Relaxed structures: Nb2SeS

The Se and S atoms of Nb2SeS were arranged in different patterns on the sites that they share. All patterns used one cell of 16 atoms with 8 of these sites, and the atoms and the lattice relaxed.

Nb2SeS (Pmm2), Pmm2 order with 25% unlike pairs, relaxed in r2SCAN (VASP):
{"group": "Pmm2", "cell": {"a": 3.367, "b": 3.39, "c": 11.718}, "sites": [["Nb", "1a", 0, 0, 0.513], ["Nb", "1a", 0, 0, 0.9867], ["Nb", "1c", 0.5, 0, 0.2502], ["Nb", "1c", 0.5, 0, 0.7498], ["S", "1b", 0, 0.5, 0.8274], ["S", "1d", 0.5, 0.5, 0.588], ["Se", "1b", 0, 0.5, 0.3396], ["Se", "1d", 0.5, 0.5, 0.0787]]}

Nb2SeS (Pmm2), Pmm2 order with 25% unlike pairs, relaxed in PBEsol (VASP):
{"group": "Pmm2", "cell": {"a": 3.33, "b": 3.364, "c": 11.596}, "sites": [["Nb", "1a", 0, 0, 0.5132], ["Nb", "1a", 0, 0, 0.9863], ["Nb", "1c", 0.5, 0, 0.2502], ["Nb", "1c", 0.5, 0, 0.7498], ["S", "1b", 0, 0.5, 0.8271], ["S", "1d", 0.5, 0.5, 0.5882], ["Se", "1b", 0, 0.5, 0.3399], ["Se", "1d", 0.5, 0.5, 0.0786]]}

Nb2SeS (Cm), relaxed in PBEsol (VASP):
{"group": "Cm", "cell": {"a": 6.65, "b": 6.755, "c": 12.058, "beta": 105.94}, "sites": [["Nb", "4b", 0.1303, 0.2504, 0.2601], ["Nb", "4b", 0.2436, 0.2586, 0.9863], ["Nb", "4b", 0.3738, 0.2438, 0.7467], ["Nb", "4b", 0.4935, 0.2503, 0.4874], ["S", "2a", 0.1646, 0.5, 0.8233], ["S", "2a", 0.288, 0, 0.5757], ["S", "2a", 0.4147, 0, 0.3305], ["S", "2a", 0.4157, 0.5, 0.3298], ["Se", "2a", 0.037, 0.5, 0.0824], ["Se", "2a", 0.0461, 0, 0.0832], ["Se", "2a", 0.1589, 0, 0.8268], ["Se", "2a", 0.2885, 0.5, 0.5786]]}

Nb2SeS (Pmm2), Pmm2 order with 50% unlike pairs, relaxed in r2SCAN (VASP):
{"group": "Pmm2", "cell": {"a": 3.359, "b": 3.395, "c": 5.893}, "sites": [["Nb", "1a", 0, 0, 0.4801], ["Nb", "1c", 0.5, 0, 0.038], ["S", "1d", 0.5, 0.5, 0.3468], ["Se", "1b", 0, 0.5, 0.8393]]}

Nb2SeS (Pmm2), Pmm2 order with 50% unlike pairs, relaxed in PBEsol (VASP):
{"group": "Pmm2", "cell": {"a": 3.323, "b": 3.367, "c": 5.825}, "sites": [["Nb", "1a", 0, 0, 0.0361], ["Nb", "1c", 0.5, 0, 0.4827], ["S", "1b", 0, 0.5, 0.3465], ["Se", "1d", 0.5, 0.5, 0.839]]}

Nb2SeS (Fmm2), relaxed in PBEsol (VASP):
{"group": "Fmm2", "cell": {"a": 6.661, "b": 6.747, "c": 23.129}, "sites": [["Nb", "8b", 0.25, 0.25, 0.1239], ["Nb", "8b", 0.25, 0.25, 0.3807], ["Nb", "8c", 0, 0.243, 0.9993], ["Nb", "8c", 0, 0.2433, 0.2558], ["S", "4a", 0, 0, 0.0839], ["S", "4a", 0, 0, 0.3389], ["S", "8d", 0.2462, 0, 0.4611], ["Se", "4a", 0, 0, 0.5819], ["Se", "4a", 0, 0, 0.8378], ["Se", "8d", 0.2466, 0, 0.7102]]}
